Relaxed structures: Ga2Al2P3As

A uniaxial stress strained Ga2Al2P3As along [001]. Positive strain is tensile. Indices refer to the conventional cell of the ordered crystal (Cm). On the hexagonal axes of the simpler crystal in which P and As aren't told apart, [001] is of the type <10-10>. The atoms and the rest of the lattice relaxed, so that the only stress is the imposed one.

Ga2Al2P3As (Cm), +0.5% uniaxial strain along [001], relaxed in PBE (VASP):
{"group": "Cm", "cell": {"a": 14.6, "b": 3.918, "c": 6.829, "beta": 117.88}, "sites": [["Al", "2a", 0.2468, 0.5, 0.4068], ["Al", "2a", 0.2499, 0, 0.9233], ["As", "2a", 0.3121, 0, 0.6458], ["Ga", "2a", 0.0034, 0.5, 0.8357], ["Ga", "2a", 0.4996, 0.5, 0.3337], ["P", "2a", 0.0614, 0.5, 0.2275], ["P", "2a", 0.0645, 0, 0.7303], ["P", "2a", 0.3124, 0.5, 0.1469]]}

Ga2Al2P3As (Cm), +1% uniaxial strain along [001], relaxed in PBE (VASP):
{"group": "Cm", "cell": {"a": 14.607, "b": 3.913, "c": 6.863, "beta": 118.01}, "sites": [["Al", "2a", 0.247, 0.5, 0.407], ["Al", "2a", 0.2499, 0, 0.9234], ["As", "2a", 0.312, 0, 0.6465], ["Ga", "2a", 0.0034, 0.5, 0.8356], ["Ga", "2a", 0.4997, 0.5, 0.3337], ["P", "2a", 0.0613, 0.5, 0.2267], ["P", "2a", 0.0644, 0, 0.7296], ["P", "2a", 0.3123, 0.5, 0.1476]]}

Ga2Al2P3As (Cm), +1.5% uniaxial strain along [001], relaxed in PBE (VASP):
{"group": "Cm", "cell": {"a": 14.614, "b": 3.907, "c": 6.897, "beta": 118.14}, "sites": [["Al", "2a", 0.2471, 0.5, 0.4072], ["Al", "2a", 0.25, 0, 0.9236], ["As", "2a", 0.3118, 0, 0.6471], ["Ga", "2a", 0.0035, 0.5, 0.8355], ["Ga", "2a", 0.4998, 0.5, 0.3336], ["P", "2a", 0.0613, 0.5, 0.2259], ["P", "2a", 0.0643, 0, 0.7288], ["P", "2a", 0.3122, 0.5, 0.1482]]}

Ga2Al2P3As (Cm), +1.5% uniaxial strain along [001], other dimensions held, relaxed in PBE (VASP):
{"group": "Cm", "cell": {"a": 14.64, "b": 3.924, "c": 6.897, "beta": 118.1}, "sites": [["Al", "2a", 0.2471, 0.5, 0.4071], ["Al", "2a", 0.25, 0, 0.9235], ["As", "2a", 0.3118, 0, 0.6465], ["Ga", "2a", 0.0035, 0.5, 0.8357], ["Ga", "2a", 0.4998, 0.5, 0.3337], ["P", "2a", 0.0613, 0.5, 0.2265], ["P", "2a", 0.0643, 0, 0.7294], ["P", "2a", 0.3122, 0.5, 0.1476]]}
